Relaxed structures: Y2WO6

In Y2WO6, one Y atom in 8 was replaced by Ca or Sr. All runs used one cell of 36 atoms, in which the atoms and the lattice relaxed.

Y2WO6 (P42/mnm), relaxed in r2SCAN (VASP):
{"group": "P4_2/mnm", "cell": {"a": 4.961, "c": 9.924}, "sites": [["O", "4f", 0.2245, 0.7755, 0.5], ["O", "8j", 0.1842, 0.8158, 0.1449], ["W", "2a", 0, 0, 0], ["Y", "4e", 0, 0, 0.3326]]}

Y2WO6 (P42/mnm), relaxed in PBEsol (VASP):
{"group": "P4_2/mnm", "cell": {"a": 4.944, "c": 9.87}, "sites": [["O", "4f", 0.2234, 0.7766, 0.5], ["O", "8j", 0.1848, 0.8152, 0.1455], ["W", "2a", 0, 0, 0], ["Y", "4e", 0, 0, 0.3323]]}

Ca substituting for Y in Y2WO6 (P42/mnm), 1 in 8, spin-polarized, relaxed in r2SCAN (VASP):
36
Lattice="-4.9749 4.9749 0 -4.977 -4.977 0 4.976 0.001 9.9363" pbc="T T T"
O -6.342 -1.367 0.004
W 0 0 0.022
O -3.61 1.365 0.004
O -4.06 -0.917 1.442
O -5.892 0.915 1.442
O -0.933 0.933 1.367
O -4.042 4.042 1.367
Y -2.489 -2.489 1.67
Y -2.487 2.487 1.669
Y -4.976 -0.001 3.309
Ca 0 0 3.302
O -3.39 -3.39 3.539
O -6.548 -1.573 3.535
O -1.587 -1.587 3.539
O -3.404 1.571 3.535
W -2.489 -2.489 4.933
O -3.865 -1.112 4.974
O 1.142 -1.142 5.034
O -6.087 1.11 4.974
O -1.142 1.142 5.034
W -2.487 2.487 4.976
O -1.572 -1.572 6.406
O -3.41 1.565 6.419
O 1.572 1.572 6.406
O -1.565 3.41 6.419
Y -4.976 -0.001 6.649
Y 0 0 6.603
Y -2.489 -2.489 8.256
Y -2.487 2.487 8.27
O -0.919 -4.058 8.482
O -4.058 -0.919 8.482
O 0.916 -0.916 8.504
O -0.916 0.916 8.504
W 0 0 9.93
O -3.599 1.376 9.924
O -1.376 3.599 9.924

Ca substituting for Y in Y2WO6 (P42/mnm), 1 in 8, spin-polarized, relaxed in PBEsol (VASP) (doubtful):
36
Lattice="-4.957 4.957 0 -4.9589 -4.9589 0 4.9579 0.0009 9.8818" pbc="T T T"
O -6.324 -1.367 0.004
W 0 0 0.019
O -3.592 1.365 0.004
O -4.042 -0.917 1.438
O -5.874 0.915 1.438
O -0.933 0.933 1.365
O -4.024 4.024 1.365
Y -2.479 -2.479 1.665
Y -2.479 2.479 1.667
Y -4.958 -0.001 3.29
Ca 0 0 3.28
O -3.382 -3.382 3.512
O -6.521 -1.564 3.511
O -1.577 -1.577 3.512
O -3.395 1.562 3.511
W -2.479 -2.479 4.906
O -3.855 -1.103 4.946
O -6.06 1.102 4.946
O 1.133 -1.133 5.007
O -1.133 1.133 5.007
W -2.479 2.479 4.952
O -1.563 -1.563 6.376
O -3.401 1.556 6.391
O 1.563 1.563 6.376
O -1.556 3.401 6.391
Y -4.958 -0.001 6.614
Y 0 0 6.567
Y -2.479 -2.479 8.207
Y -2.479 2.479 8.221
O -0.919 -4.04 8.43
O -4.04 -0.919 8.43
O 0.915 -0.915 8.453
O -0.915 0.915 8.453
W 0 0 9.876
O -3.581 1.376 9.871
O -1.376 3.581 9.871

Sr substituting for Y in Y2WO6 (P42/mnm), 1 in 8, spin-polarized, relaxed in r2SCAN (VASP):
36
Lattice="-4.9878 4.9878 0 -5.0101 -5.0101 0 4.999 0.0111 9.9902" pbc="T T T"
O -6.368 -1.38 0.002
W -4.999 -0.011 0.017
O -3.63 1.358 0.002
O -0.953 0.953 1.275
O -4.035 4.035 1.275
O -4.083 -0.927 1.464
O -5.915 0.905 1.464
Y -2.505 -2.505 1.668
Y -2.494 2.494 1.666
Y -4.999 -0.011 3.337
Sr 0 0 3.323
O -3.38 -3.38 3.554
O -6.591 -1.603 3.561
O -1.63 -1.63 3.554
O -3.407 1.58 3.561
W -2.505 -2.505 4.972
O -3.885 -1.126 4.997
O -6.113 1.103 4.997
W -2.494 2.494 5.016
O 1.164 -1.164 5.173
O -1.164 1.164 5.173
O -1.581 -1.581 6.441
O 1.581 1.581 6.441
O -3.427 1.561 6.464
O -1.561 3.427 6.464
Y -4.999 -0.011 6.656
Y 0 0 6.7
Y -2.505 -2.505 8.296
Y -2.494 2.494 8.306
O -0.93 -4.08 8.482
O -4.08 -0.93 8.482
O 0.921 -0.921 8.583
O -0.921 0.921 8.583
W -4.999 -0.011 9.954
O -3.616 1.372 9.961
O -1.372 3.616 9.961

Sr substituting for Y in Y2WO6 (P42/mnm), 1 in 8, spin-polarized, relaxed in PBEsol (VASP) (doubtful):
36
Lattice="-4.9705 4.9705 0 -4.991 -4.991 0 4.9808 0.0102 9.935" pbc="T T T"
O -6.35 -1.38 0.003
W -4.981 -0.01 0.017
O -3.611 1.359 0.003
O -0.954 0.954 1.272
O -4.017 4.017 1.272
O -4.065 -0.926 1.461
O -5.897 0.906 1.461
Y -2.496 -2.496 1.66
Y -2.485 2.485 1.666
Y -4.981 -0.01 3.317
Sr 0 0 3.301
O -3.37 -3.37 3.525
O -6.563 -1.592 3.537
O -1.621 -1.621 3.525
O -3.399 1.572 3.537
W -2.496 -2.496 4.945
O -3.874 -1.117 4.968
O -6.087 1.096 4.968
W -2.485 2.485 4.994
O 1.153 -1.153 5.144
O -1.153 1.153 5.144
O -1.572 -1.572 6.41
O -3.417 1.553 6.435
O 1.572 1.572 6.41
O -1.553 3.417 6.435
Y -4.981 -0.01 6.622
Y 0 0 6.665
Y -2.496 -2.496 8.248
Y -2.485 2.485 8.256
O -0.929 -4.062 8.429
O -4.062 -0.929 8.429
O 0.92 -0.92 8.533
O -0.92 0.92 8.533
W -4.981 -0.01 9.895
O -3.598 1.372 9.906
O -1.372 3.598 9.906
